Relaxed structures: InAl8

Films of InAl8 with (100) faces were cut to different thicknesses. Each has the bulk's composition, and bare surfaces. Indices refer to the conventional cell of the ordered crystal (I4/mmm). On the cubic axes of the simpler crystal in which Al and In aren't told apart, (100) is of the type {110}. The in-plane lattice was held at the bulk's, and all atoms relaxed.

InAl8 (I4/mmm), relaxed in PBEsol:
{"group": "I4/mmm", "cell": {"a": 8.804, "c": 4.007}, "sites": [["Al", "8h", 0.1733, 0.1733, 0.5], ["Al", "8i", 0, 0.3391, 0], ["In", "2a", 0, 0, 0]]}

The (100) surface of InAl8 (I4/mmm), 4.4 Å film, relaxed in PBEsol:
9
Lattice="4.0073 0 0 0 8.803 0 0 0 16.0504" pbc="T T F"
Al 0 0 6.593
Al 0 2.748 6.588
Al 0 6.055 6.588
Al 2.004 1.389 8.025
In 2.004 4.402 8.025
Al 2.004 7.414 8.025
Al 0 0 9.458
Al 0 2.748 9.462
Al 0 6.055 9.462

The (100) surface of InAl8 (I4/mmm), 8.8 Å film, relaxed in PBEsol:
18
Lattice="4.0073 0 0 0 8.803 0 0 0 20.4524" pbc="T T F"
In 2.004 4.402 6.365
Al 0 2.577 6.777
Al 0 6.226 6.777
Al 0 0 7.029
Al 2.004 1.433 8.244
Al 2.004 7.37 8.244
Al 0 2.95 9.455
Al 0 5.853 9.455
Al 0 0 9.782
Al 2.004 4.402 10.671
Al 2.004 1.451 10.998
Al 2.004 7.352 10.998
Al 0 2.968 12.209
Al 0 5.835 12.209
Al 2.004 4.402 13.424
Al 2.004 1.825 13.676
Al 2.004 6.978 13.676
In 0 0 14.088

The (100) surface of InAl8 (I4/mmm), 13.2 Å film, relaxed in PBEsol:
27
Lattice="4.0073 0 0 0 8.803 0 0 0 24.8544" pbc="T T F"
Al 0 2.596 6.632
Al 0 6.207 6.632
Al 0 0 6.762
In 2.004 4.402 7.362
Al 2.004 1.4 8.145
Al 2.004 7.403 8.145
Al 0 2.983 9.453
Al 0 5.82 9.453
Al 0 0 9.558
Al 2.004 1.59 10.887
Al 2.004 4.402 10.898
Al 2.004 7.213 10.887
In 0 0 12.427
Al 0 3.012 12.427
Al 0 5.791 12.427
Al 2.004 1.59 13.967
Al 2.004 4.402 13.957
Al 2.004 7.213 13.967
Al 0 0 15.296
Al 0 2.983 15.401
Al 0 5.82 15.401
Al 2.004 1.4 16.709
Al 2.004 7.403 16.709
In 2.004 4.402 17.492
Al 0 0 18.092
Al 0 2.596 18.222
Al 0 6.207 18.222

The (100) surface of InAl8 (I4/mmm), 17.6 Å film, relaxed in PBEsol:
36
Lattice="4.0073 0 0 0 8.803 0 0 0 29.2565" pbc="T T F"
Al 0 2.581 6.621
Al 0 6.222 6.621
Al 0 0 6.811
In 2.004 4.402 7.224
Al 2.004 1.414 8.156
Al 2.004 7.389 8.156
Al 0 2.988 9.435
Al 0 5.815 9.435
Al 0 0 9.58
Al 2.004 1.596 10.905
Al 2.004 4.402 10.88
Al 2.004 7.207 10.905
Al 0 2.992 12.402
Al 0 5.811 12.402
In 0 0 12.461
Al 2.004 4.402 13.801
Al 2.004 1.51 13.986
Al 2.004 7.293 13.986
Al 0 2.892 15.27
Al 0 5.911 15.27
Al 0 0 15.455
In 2.004 4.402 16.796
Al 2.004 1.409 16.854
Al 2.004 7.394 16.854
Al 0 0 18.376
Al 0 2.805 18.352
Al 0 5.998 18.352
Al 2.004 4.402 19.676
Al 2.004 1.414 19.821
Al 2.004 7.389 19.821
Al 0 2.988 21.101
Al 0 5.816 21.101
In 0 0 22.033
Al 2.004 4.402 22.446
Al 2.004 1.821 22.636
Al 2.004 6.982 22.636
